Relaxed structures: WMo

One point defect at a time was put into WMo: Mo vacancy (site 1 of 3); Mo-on-W antisite (site 3 of 3). The perfect cell has 36 atoms. Its lattice was held, and the atoms relaxed.

WMo (Amm2), relaxed in r2SCAN:
{"group": "Amm2", "cell": {"a": 4.473, "b": 4.461, "c": 9.483}, "sites": [["Mo", "2a", 0, 0, 0.9998], ["Mo", "2b", 0.5, 0, 0.1668], ["Mo", "2b", 0.5, 0, 0.5002], ["W", "2a", 0, 0, 0.3334], ["W", "2a", 0, 0, 0.6664], ["W", "2b", 0.5, 0, 0.8334]]}

WMo (Amm2), relaxed in PBEsol:
{"group": "Amm2", "cell": {"a": 4.448, "b": 4.437, "c": 9.429}, "sites": [["Mo", "2a", 0, 0, 0.9999], ["Mo", "2b", 0.5, 0, 0.1668], ["Mo", "2b", 0.5, 0, 0.5002], ["W", "2a", 0, 0, 0.3334], ["W", "2a", 0, 0, 0.6663], ["W", "2b", 0.5, 0, 0.8335]]}

A neutral Mo vacancy (site 1 of 3) in WMo (Amm2), 36-atom cell, relaxed in r2SCAN:
{"group": "Imm2", "cell": {"a": 8.947, "b": 13.384, "c": 9.483}, "sites": [["Mo", "2a", 0, 0, 0.5002], ["Mo", "4c", 0.2494, 0.5, 0.835], ["Mo", "4c", 0.2494, 0.5, 0.5], ["Mo", "4d", 0, 0.1668, 0.0002], ["Mo", "4d", 0, 0.3327, 0.4999], ["Mo", "8e", 0.2476, 0.3343, 0.9997], ["Mo", "8e", 0.2495, 0.3341, 0.3329], ["W", "2a", 0, 0, 0.1677], ["W", "2a", 0, 0, 0.8331], ["W", "2b", 0, 0.5, 0.3312], ["W", "2b", 0, 0.5, 0.6694], ["W", "4c", 0.2496, 0.5, 0.1653], ["W", "4d", 0, 0.168, 0.6672], ["W", "4d", 0, 0.1681, 0.3331], ["W", "4d", 0, 0.3342, 0.8343], ["W", "4d", 0, 0.3351, 0.1649], ["W", "8e", 0.2497, 0.3339, 0.667]]}

A neutral Mo vacancy (site 1 of 3) in WMo (Amm2), 36-atom cell, relaxed in PBEsol:
{"group": "Imm2", "cell": {"a": 8.896, "b": 13.312, "c": 9.429}, "sites": [["Mo", "2b", 0, 0.5, 0.5002], ["Mo", "4c", 0.2493, 0, 0.5], ["Mo", "4c", 0.2494, 0, 0.8352], ["Mo", "4d", 0, 0.167, 0.4999], ["Mo", "4d", 0, 0.3331, 0.0001], ["Mo", "8e", 0.2478, 0.1658, 0.9998], ["Mo", "8e", 0.2494, 0.1659, 0.333], ["W", "2a", 0, 0, 0.3316], ["W", "2a", 0, 0, 0.6692], ["W", "2b", 0, 0.5, 0.1676], ["W", "2b", 0, 0.5, 0.833], ["W", "4c", 0.2494, 0, 0.1649], ["W", "4d", 0, 0.1648, 0.1646], ["W", "4d", 0, 0.1655, 0.8347], ["W", "4d", 0, 0.3318, 0.3333], ["W", "4d", 0, 0.3318, 0.667], ["W", "8e", 0.2496, 0.1662, 0.667]]}

A neutral Mo-on-W antisite (site 3 of 3) in WMo (Amm2), 36-atom cell, relaxed in r2SCAN:
{"group": "Imm2", "cell": {"a": 8.947, "b": 13.384, "c": 9.483}, "sites": [["Mo", "2a", 0, 0, 0.0832], ["Mo", "2a", 0, 0, 0.4167], ["Mo", "2a", 0, 0, 0.7499], ["Mo", "2b", 0, 0.5, 0.2497], ["Mo", "2b", 0, 0.5, 0.5833], ["Mo", "4c", 0.25, 0.5, 0.7503], ["Mo", "4d", 0, 0.1666, 0.25], ["Mo", "4d", 0, 0.1666, 0.5831], ["Mo", "4d", 0, 0.3332, 0.7498], ["Mo", "4d", 0, 0.3332, 0.0833], ["Mo", "8e", 0.25, 0.1666, 0.7501], ["W", "2b", 0, 0.5, 0.9166], ["W", "4c", 0.2499, 0, 0.5834], ["W", "4c", 0.25, 0.5, 0.4166], ["W", "4d", 0, 0.1666, 0.9166], ["W", "4d", 0, 0.3332, 0.4166], ["W", "8e", 0.2499, 0.3333, 0.9166], ["W", "8e", 0.2499, 0.1666, 0.0837]]}

A neutral Mo-on-W antisite (site 3 of 3) in WMo (Amm2), 36-atom cell, relaxed in PBEsol:
{"group": "Imm2", "cell": {"a": 8.896, "b": 13.312, "c": 9.429}, "sites": [["Mo", "2a", 0, 0, 0.0834], ["Mo", "2a", 0, 0, 0.4166], ["Mo", "2a", 0, 0, 0.7498], ["Mo", "2b", 0, 0.5, 0.2497], ["Mo", "2b", 0, 0.5, 0.5834], ["Mo", "4c", 0.25, 0, 0.2503], ["Mo", "4d", 0, 0.1665, 0.25], ["Mo", "4d", 0, 0.1665, 0.5831], ["Mo", "4d", 0, 0.3333, 0.7498], ["Mo", "4d", 0, 0.3333, 0.0833], ["Mo", "8e", 0.25, 0.1666, 0.75], ["W", "2b", 0, 0.5, 0.9165], ["W", "4c", 0.2499, 0, 0.5835], ["W", "4c", 0.25, 0.5, 0.4165], ["W", "4d", 0, 0.1666, 0.9165], ["W", "4d", 0, 0.3332, 0.4165], ["W", "8e", 0.2499, 0.1666, 0.0838], ["W", "8e", 0.25, 0.3333, 0.9166]]}
